Relaxed structures: BaZrS3

In BaZrS3, every S atom was replaced by O, Se or Te. Each began in the structure of BaZrS3, and the atoms and the lattice relaxed within its symmetry.

BaZrO3 (P63/mmc), unstable to distortion according to a learned potential, relaxed in PBE (VASP):
{"group": "P6_3/mmc", "cell": {"a": 6.004, "c": 5.589}, "sites": [["Ba", "2d", "1/3", "2/3", 0.75], ["O", "6h", 0.1529, 0.3057, 0.25], ["Zr", "2a", 0, 0, 0]]}

BaZrSe3 (P63/mmc), unstable to distortion according to a learned potential, relaxed in PBE (VASP):
{"group": "P6_3/mmc", "cell": {"a": 7.233, "c": 6.432}, "sites": [["Ba", "2d", "1/3", "2/3", 0.75], ["Se", "6h", 0.1729, 0.3458, 0.25], ["Zr", "2a", 0, 0, 0]]}

BaZrSe3 (P63/mmc), held on the lattice of BaZrS3, relaxed in PBE (VASP):
{"group": "P6_3/mmc", "cell": {"a": 6.928, "c": 6.259}, "sites": [["Ba", "2d", "1/3", "2/3", 0.75], ["Se", "6h", 0.179, 0.3581, 0.25], ["Zr", "2a", 0, 0, 0]]}
